Relaxed structures: Mo4Se3Te5

One point defect at a time was put into Mo4Se3Te5: Se vacancy (site 2 of 3); Mo vacancy (site 2 of 4); Te vacancy (site 5 of 5). The perfect cell has 24 atoms. Its lattice was held, and the atoms relaxed.

A neutral Se vacancy (site 2 of 3) in Mo4Se3Te5 (Pm), 24-atom cell, relaxed in r2SCAN+rVV10 (VASP):
23
Lattice="5.9708 -3.4524 0.0422 -5.9708 -3.4524 -0.0422 -0.1071 3.4524 -14.0239" pbc="T T T"
Te -0.968 -1.726 -12.417
Te -0.959 1.726 -12.417
Se -3.956 0.001 -12.158
Se 2.015 -0.001 -12.116
Mo -1.976 0.001 -10.564
Mo 1.005 -1.726 -10.537
Mo 3.995 -0.001 -10.522
Mo 1.009 1.726 -10.536
Se -0.993 -1.726 -8.967
Se 4.98 -1.726 -8.924
Te 1.99 -3.452 -8.677
Te 1.99 -0.001 -8.677
Te -5.059 -1.726 -5.319
Te 0.889 -1.726 -5.325
Te -2.111 -3.42 -5.233
Te -2.111 -0.033 -5.233
Mo -4.18 -3.499 -3.483
Mo -1.09 -5.179 -3.432
Mo 1.791 -3.406 -3.441
Mo -1.004 -1.726 -3.443
Se 0.859 -5.179 -1.838
Te -2.138 -3.454 -1.635
Te 3.832 -3.451 -1.593

A neutral Se vacancy (site 2 of 3) in Mo4Se3Te5 (Pm), 24-atom cell, relaxed in rev-vdW-DF2 (VASP):
23
Lattice="5.9555 -3.4444 0.0413 -5.9555 -3.4444 -0.0413 -0.1055 3.4444 -13.9093" pbc="T T T"
Te -0.966 -1.722 -12.341
Te -0.956 1.722 -12.341
Se -3.946 0.001 -12.086
Se 2.01 -0.001 -12.045
Mo -1.971 0.001 -10.471
Mo 1.002 -1.722 -10.447
Mo 3.985 -0.001 -10.43
Mo 1.006 1.722 -10.446
Se -0.991 -1.722 -8.855
Se 4.967 -1.722 -8.812
Te 1.985 -3.444 -8.571
Te 1.985 -0.001 -8.571
Te -5.048 -1.722 -5.307
Te 0.888 -1.722 -5.328
Te -2.102 -3.413 -5.222
Te -2.102 -0.031 -5.222
Mo -4.17 -3.497 -3.457
Mo -1.086 -5.167 -3.403
Mo 1.785 -3.392 -3.416
Mo -0.993 -1.722 -3.415
Se 0.861 -5.167 -1.794
Te -2.134 -3.445 -1.594
Te 3.821 -3.444 -1.552

A neutral Mo vacancy (site 2 of 4) in Mo4Se3Te5 (Pm), 24-atom cell, relaxed in r2SCAN+rVV10 (VASP):
23
Lattice="5.9708 -3.4524 0.0422 -5.9708 -3.4524 -0.0422 -0.1071 3.4524 -14.0239" pbc="T T T"
Te -1.101 -1.871 -12.335
Te -1.101 1.871 -12.335
Se 1.625 0 -12.217
Se -4.023 0 -12.122
Mo -2.04 0 -10.55
Mo 0.954 -1.717 -10.492
Mo 0.954 1.717 -10.492
Se -0.967 -1.663 -8.95
Se -0.967 1.663 -8.95
Te 2.277 0 -8.828
Te 1.973 -3.452 -8.642
Te -5.033 -1.735 -5.355
Te -2.04 -3.452 -5.269
Te 0.938 -1.718 -5.313
Te -2.046 0 -5.269
Mo -4.078 -3.452 -3.479
Mo -1.03 -5.178 -3.444
Mo 1.88 -3.452 -3.444
Mo -1.03 -1.726 -3.444
Se 0.922 -5.181 -1.835
Se 0.922 -1.724 -1.835
Te -2.079 -3.452 -1.625
Te 3.876 -3.452 -1.599

A neutral Mo vacancy (site 2 of 4) in Mo4Se3Te5 (Pm), 24-atom cell, relaxed in rev-vdW-DF2 (VASP):
23
Lattice="5.9555 -3.4444 0.0413 -5.9555 -3.4444 -0.0413 -0.1055 3.4444 -13.9093" pbc="T T T"
Te -1.091 -1.856 -12.259
Te -1.091 1.856 -12.259
Se -4.011 0 -12.08
Se 1.68 0 -12.126
Mo -2.058 0 -10.458
Mo 0.972 -1.735 -10.413
Mo 0.972 1.735 -10.413
Se -0.985 -1.684 -8.865
Se 4.97 -1.761 -8.824
Te 2.257 0 -8.717
Te 1.958 -3.444 -8.524
Te -2.035 -3.444 -5.259
Te -5.023 -1.732 -5.342
Te 0.933 -1.713 -5.3
Te -2.041 0 -5.258
Mo -1.03 -5.166 -3.414
Mo -4.067 -3.444 -3.449
Mo 1.873 -3.444 -3.415
Mo -1.03 -1.723 -3.414
Se 0.919 -5.169 -1.785
Se 0.919 -1.72 -1.785
Te -2.074 -3.444 -1.578
Te 3.864 -3.444 -1.555

A neutral Te vacancy (site 5 of 5) in Mo4Se3Te5 (Pm), 24-atom cell, relaxed in r2SCAN+rVV10 (VASP):
23
Lattice="5.9708 -3.4524 0.0422 -5.9708 -3.4524 -0.0422 -0.1071 3.4524 -14.0239" pbc="T T T"
Te -1.039 -1.726 -12.388
Te -1.033 1.726 -12.38
Se -4.023 -0.003 -12.135
Se 1.948 0.003 -12.093
Mo 0.938 -1.726 -10.518
Mo -2.049 0 -10.532
Mo 3.922 0 -10.49
Mo 0.94 1.726 -10.506
Se -1.059 -1.726 -8.942
Se 4.911 -1.726 -8.895
Te 1.915 -3.443 -8.646
Te 1.915 -0.009 -8.646
Te -5.023 -1.726 -5.357
Te -2.019 -3.453 -5.284
Te -2.019 0.001 -5.284
Mo -1.013 -5.179 -3.46
Mo -4.113 -3.528 -3.488
Mo -0.9 -1.726 -3.457
Mo 1.858 -3.376 -3.446
Se 0.981 -5.179 -1.879
Se 0.954 -1.726 -1.786
Te -2.081 -3.417 -1.686
Te 3.89 -3.488 -1.644

A neutral Te vacancy (site 5 of 5) in Mo4Se3Te5 (Pm), 24-atom cell, relaxed in rev-vdW-DF2 (VASP):
23
Lattice="5.9555 -3.4444 0.0413 -5.9555 -3.4444 -0.0413 -0.1055 3.4444 -13.9093" pbc="T T T"
Te -1.034 -1.722 -12.322
Te -1.028 1.722 -12.313
Se -4.01 -0.003 -12.075
Se 1.946 0.003 -12.034
Mo 0.939 -1.722 -10.44
Mo -2.041 0 -10.449
Mo 3.915 0 -10.408
Mo 0.942 1.722 -10.426
Se -1.052 -1.722 -8.841
Se 4.902 -1.722 -8.794
Te 1.912 -3.435 -8.55
Te 1.912 -0.01 -8.55
Te -2.016 -3.444 -5.27
Te -5.011 -1.722 -5.34
Te -2.016 0 -5.27
Mo -4.107 -3.525 -3.457
Mo -1.012 -5.167 -3.43
Mo 1.848 -3.364 -3.416
Mo -0.894 -1.722 -3.426
Se 0.977 -5.167 -1.832
Se 0.95 -1.722 -1.727
Te 3.878 -3.478 -1.6
Te -2.078 -3.411 -1.641
